Relaxed structures: Ni2B

In Ni2B, one Ni atom in 16 was replaced by Cu or Zn. All runs used one cell of 24 atoms, in which the atoms and the lattice relaxed.

Cu substituting for Ni in Ni2B (I4/mcm), 1 in 16, relaxed in PBE:
{"group": "Imm2", "cell": {"a": 7.073, "b": 8.542, "c": 7.028}, "sites": [["B", "8e", 0.2437, 0.1308, 0.7481], ["B", "8e", 0.2492, 0.1242, 0.2495], ["Cu", "2b", 0, 0.5, 0.3346], ["Ni", "2a", 0, 0, 0.3295], ["Ni", "2a", 0, 0, 0.6699], ["Ni", "2b", 0, 0.5, 0.6739], ["Ni", "4c", 0.1701, 0.5, 0.004], ["Ni", "4c", 0.1702, 0, 0.9973], ["Ni", "4d", 0, 0.2509, 0.8314], ["Ni", "4d", 0, 0.2513, 0.1702], ["Ni", "8e", 0.1695, 0.25, 0.4989]]}

Zn substituting for Ni in Ni2B (I4/mcm), 1 in 16, relaxed in PBE:
{"group": "Imm2", "cell": {"a": 7.124, "b": 8.554, "c": 7.026}, "sites": [["B", "8e", 0.2367, 0.1373, 0.7455], ["B", "8e", 0.2482, 0.1223, 0.2492], ["Ni", "2a", 0, 0, 0.329], ["Ni", "2a", 0, 0, 0.6702], ["Ni", "2b", 0, 0.5, 0.6765], ["Ni", "4c", 0.1701, 0, 0.995], ["Ni", "4c", 0.1709, 0.5, 0.0087], ["Ni", "4d", 0, 0.2527, 0.833], ["Ni", "4d", 0, 0.2534, 0.1716], ["Ni", "8e", 0.1693, 0.2503, 0.4969], ["Zn", "2b", 0, 0.5, 0.3413]]}
